Relaxed structures: NbWV2S8

One point defect at a time was put into NbWV2S8: S vacancy (next to 2 Nb and 1 V); S vacancy (next to 1 V and 2 W); Nb interstitial. The perfect cell has 24 atoms. Its lattice was held, and the atoms relaxed.

NbWV2S8 (Pmm2), spin-polarized, relaxed in rVV10:
{"group": "Pmm2", "cell": {"a": 3.259, "b": 12.186, "c": 5.647}, "sites": [["Nb", "1d", 0.5, 0.5, 0.8356], ["S", "2g", 0, 0.1248, 0.3361], ["S", "2g", 0, 0.3709, 0.6593], ["S", "2h", 0.5, 0.1239, 0.8253], ["S", "2h", 0.5, 0.3748, 0.1782], ["V", "1a", 0, 0, 0.6695], ["V", "1b", 0, 0.5, 0.3366], ["W", "1c", 0.5, 0, 0.1606]]}

A neutral S vacancy (next to 2 Nb and 1 V) in NbWV2S8 (Pmm2), 24-atom cell, spin-polarized, relaxed in rVV10:
23
Lattice="6.5181 0 0 -3.2591 0 -5.6466 0 12.1858 0" pbc="T T T"
W -1.628 0.011 -4.72
W 1.628 0.011 -4.72
S -1.654 7.712 -4.705
S 1.654 7.712 -4.705
S -1.617 4.571 -4.572
S 1.617 4.571 -4.572
V 0 6.216 -4.013
V 3.259 6.124 -3.767
S 0 1.534 -3.729
S 3.259 1.531 -3.731
S 0 10.674 -3.727
S 3.259 10.679 -3.729
S 0 7.226 -1.986
V 0 0.013 -1.851
V 3.259 0.014 -1.85
S 3.259 4.484 -1.942
S 3.259 7.692 -1.941
S 1.628 1.519 -0.968
S 4.89 1.519 -0.968
S 1.629 10.69 -0.969
S 4.889 10.69 -0.969
Nb 1.758 6.072 -0.851
Nb 4.76 6.072 -0.851

A neutral S vacancy (next to 1 V and 2 W) in NbWV2S8 (Pmm2), 24-atom cell, spin-polarized, relaxed in rVV10:
23
Lattice="6.5181 0 0 -3.2591 0 -5.6466 0 12.1858 0" pbc="T T T"
W -1.662 0.004 -4.764
W 1.662 0.004 -4.764
S -1.626 4.567 -4.664
S 1.626 4.567 -4.664
S -1.629 7.62 -4.664
S 1.629 7.62 -4.664
V 0 6.096 -3.771
V 3.259 6.09 -3.769
S 0 1.286 -3.68
S 3.259 1.543 -3.75
S 3.259 10.666 -3.744
S 0 4.521 -1.952
S 0 7.672 -1.951
V 3.259 0.03 -1.87
S 3.259 4.521 -1.946
S 3.259 7.669 -1.949
V 0 0.043 -1.728
Nb 1.63 6.095 -0.951
Nb 4.888 6.095 -0.951
S 1.644 10.679 -0.987
S 4.874 10.679 -0.987
S 1.625 1.562 -0.922
S 4.893 1.562 -0.922

A neutral Nb interstitial in NbWV2S8 (Pmm2), 24-atom cell, spin-polarized, relaxed in rVV10:
25
Lattice="6.5181 0 0 -3.2591 0 -5.6466 0 12.1858 0" pbc="T T T"
W -1.642 0.03 -4.681
W 1.642 0.03 -4.681
S -1.612 4.594 -4.679
S 1.612 4.594 -4.679
S -1.732 7.626 -4.613
S 1.732 7.626 -4.613
V 3.259 6.064 -3.773
V 0 6.152 -3.771
S 0 10.645 -3.753
S 0 1.527 -3.693
S 3.259 1.567 -3.71
S 3.259 10.686 -3.713
S 3.259 7.684 -2.066
S 0 4.569 -1.974
S 0 7.706 -1.958
V 3.259 0.016 -1.866
S 3.259 4.531 -1.945
V 0 12.161 -1.854
S 1.615 1.496 -0.962
S 4.903 1.496 -0.962
Nb 1.621 6.13 -0.976
Nb 4.897 6.13 -0.976
S 1.662 10.662 -0.925
S 4.856 10.662 -0.925
Nb 3.259 8.806 -0.008
